Relaxed structures: TiMo2TaSi4

In TiMo2TaSi4, one Mo atom in 8 (next to 2 Mo, 6 Si and 4 Ta) was replaced by V or W. All runs used one cell of 32 atoms, in which the atoms and the lattice relaxed.

TiMo2TaSi4 (Pmm2), relaxed in PBEsol (our DFT code):
{"group": "Pmm2", "cell": {"a": 3.073, "b": 7.942, "c": 4.799}, "sites": [["Mo", "1a", 0, 0, 0.9775], ["Mo", "1b", 0, 0.5, 0.9769], ["Si", "2g", 0, 0.247, 0.6368], ["Si", "2h", 0.5, 0.2467, 0.1142], ["Ta", "1d", 0.5, 0.5, 0.4737], ["Ti", "1c", 0.5, 0, 0.4759]]}

TiMo2TaSi4 (Pmm2), relaxed in rev-vdW-DF2 (CP2K):
{"group": "Pmm2", "cell": {"a": 3.119, "b": 7.958, "c": 4.85}, "sites": [["Mo", "1a", 0, 0, 0.9778], ["Mo", "1b", 0, 0.5, 0.9773], ["Si", "2g", 0, 0.2473, 0.636], ["Si", "2h", 0.5, 0.2467, 0.1145], ["Ta", "1d", 0.5, 0.5, 0.4736], ["Ti", "1c", 0.5, 0, 0.4764]]}

V substituting for Mo (next to 2 Mo, 6 Si and 4 Ta) in TiMo2TaSi4 (Pmm2), 1 in 8, relaxed in r2SCAN (our DFT code):
{"group": "Amm2", "cell": {"a": 7.965, "b": 12.399, "c": 9.563}, "sites": [["Mo", "2a", 0, 0, 0.01], ["Mo", "2a", 0, 0, 0.5102], ["Mo", "2b", 0.5, 0, 0.5095], ["Mo", "4d", 0, 0.2495, 0.5109], ["Mo", "4e", 0.5, 0.2491, 0.5112], ["Si", "4c", 0.2482, 0, 0.6815], ["Si", "4c", 0.2487, 0, 0.1779], ["Si", "8f", 0.2473, 0.1249, 0.4426], ["Si", "8f", 0.2477, 0.2483, 0.6821], ["Si", "8f", 0.2478, 0.1248, 0.9475], ["Ta", "4e", 0.5, 0.1238, 0.7659], ["Ta", "4e", 0.5, 0.1248, 0.2589], ["Ti", "4d", 0, 0.1245, 0.7626], ["Ti", "4d", 0, 0.1248, 0.2606], ["V", "2b", 0.5, 0, 0.01]]}

V substituting for Mo (next to 2 Mo, 6 Si and 4 Ta) in TiMo2TaSi4 (Pmm2), 1 in 8, relaxed in PBEsol (our DFT code):
{"group": "Amm2", "cell": {"a": 7.954, "b": 12.254, "c": 9.557}, "sites": [["Mo", "2a", 0, 0, 0.0107], ["Mo", "2a", 0, 0, 0.5109], ["Mo", "2b", 0.5, 0, 0.5105], ["Mo", "4d", 0, 0.2496, 0.5112], ["Mo", "4e", 0.5, 0.2493, 0.5116], ["Si", "4c", 0.2476, 0, 0.6823], ["Si", "4c", 0.2483, 0, 0.1787], ["Si", "8f", 0.2472, 0.2487, 0.6823], ["Si", "8f", 0.2473, 0.1248, 0.4416], ["Si", "8f", 0.2478, 0.1246, 0.9455], ["Ta", "4e", 0.5, 0.124, 0.7658], ["Ta", "4e", 0.5, 0.1248, 0.2599], ["Ti", "4d", 0, 0.1247, 0.2613], ["Ti", "4d", 0, 0.1247, 0.7629], ["V", "2b", 0.5, 0, 0.0109]]}

V substituting for Mo (next to 2 Mo, 6 Si and 4 Ta) in TiMo2TaSi4 (Pmm2), 1 in 8, relaxed in rev-vdW-DF2 (CP2K):
{"group": "Amm2", "cell": {"a": 7.97, "b": 12.439, "c": 9.66}, "sites": [["Mo", "2a", 0, 0, 0.0106], ["Mo", "2a", 0, 0, 0.5105], ["Mo", "2b", 0.5, 0, 0.51], ["Mo", "4d", 0, 0.2495, 0.5112], ["Mo", "4e", 0.5, 0.2489, 0.5117], ["Si", "4c", 0.2479, 0, 0.6821], ["Si", "4c", 0.2485, 0, 0.1787], ["Si", "8f", 0.2472, 0.1246, 0.4412], ["Si", "8f", 0.2474, 0.2484, 0.6829], ["Si", "8f", 0.2477, 0.1251, 0.9458], ["Ta", "4e", 0.5, 0.1239, 0.7662], ["Ta", "4e", 0.5, 0.1248, 0.2596], ["Ti", "4d", 0, 0.1246, 0.7629], ["Ti", "4d", 0, 0.1248, 0.261], ["V", "2b", 0.5, 0, 0.0103]]}

W substituting for Mo (next to 2 Mo, 6 Si and 4 Ta) in TiMo2TaSi4 (Pmm2), 1 in 8, relaxed in r2SCAN (our DFT code):
{"group": "Amm2", "cell": {"a": 7.948, "b": 12.449, "c": 9.607}, "sites": [["Mo", "2a", 0, 0, 0.0106], ["Mo", "2a", 0, 0, 0.5097], ["Mo", "2b", 0.5, 0, 0.51], ["Mo", "4d", 0, 0.2497, 0.5114], ["Mo", "4e", 0.5, 0.2497, 0.5116], ["Si", "4c", 0.2473, 0, 0.1816], ["Si", "4c", 0.2477, 0, 0.6793], ["Si", "8f", 0.2464, 0.1256, 0.9448], ["Si", "8f", 0.247, 0.1253, 0.4437], ["Si", "8f", 0.2476, 0.249, 0.6823], ["Ta", "4e", 0.5, 0.1243, 0.7635], ["Ta", "4e", 0.5, 0.1253, 0.2619], ["Ti", "4d", 0, 0.1243, 0.7618], ["Ti", "4d", 0, 0.1252, 0.261], ["W", "2b", 0.5, 0, 0.0106]]}

W substituting for Mo (next to 2 Mo, 6 Si and 4 Ta) in TiMo2TaSi4 (Pmm2), 1 in 8, relaxed in PBEsol (our DFT code):
{"group": "Amm2", "cell": {"a": 7.942, "b": 12.29, "c": 9.606}, "sites": [["Mo", "2a", 0, 0, 0.0111], ["Mo", "2a", 0, 0, 0.5106], ["Mo", "2b", 0.5, 0, 0.511], ["Mo", "4d", 0, 0.2498, 0.5119], ["Mo", "4e", 0.5, 0.2499, 0.5122], ["Si", "4c", 0.2466, 0, 0.1817], ["Si", "4c", 0.2471, 0, 0.6802], ["Si", "8f", 0.2461, 0.1256, 0.9428], ["Si", "8f", 0.2469, 0.1253, 0.4426], ["Si", "8f", 0.247, 0.2495, 0.6822], ["Ta", "4e", 0.5, 0.1246, 0.7637], ["Ta", "4e", 0.5, 0.1252, 0.2629], ["Ti", "4d", 0, 0.1245, 0.7622], ["Ti", "4d", 0, 0.1251, 0.2621], ["W", "2b", 0.5, 0, 0.0113]]}

W substituting for Mo (next to 2 Mo, 6 Si and 4 Ta) in TiMo2TaSi4 (Pmm2), 1 in 8, relaxed in rev-vdW-DF2 (CP2K):
{"group": "Amm2", "cell": {"a": 7.959, "b": 12.475, "c": 9.701}, "sites": [["Mo", "2a", 0, 0, 0.0107], ["Mo", "2a", 0, 0, 0.5103], ["Mo", "2b", 0.5, 0, 0.5107], ["Mo", "4d", 0, 0.2498, 0.5119], ["Mo", "4e", 0.5, 0.2497, 0.5122], ["Si", "4c", 0.2468, 0, 0.182], ["Si", "4c", 0.2473, 0, 0.6803], ["Si", "8f", 0.2461, 0.1257, 0.9429], ["Si", "8f", 0.2469, 0.1253, 0.4422], ["Si", "8f", 0.2473, 0.2492, 0.6829], ["Ta", "4e", 0.5, 0.1243, 0.7641], ["Ta", "4e", 0.5, 0.1251, 0.2624], ["Ti", "4d", 0, 0.1244, 0.762], ["Ti", "4d", 0, 0.1252, 0.2616], ["W", "2b", 0.5, 0, 0.0111]]}
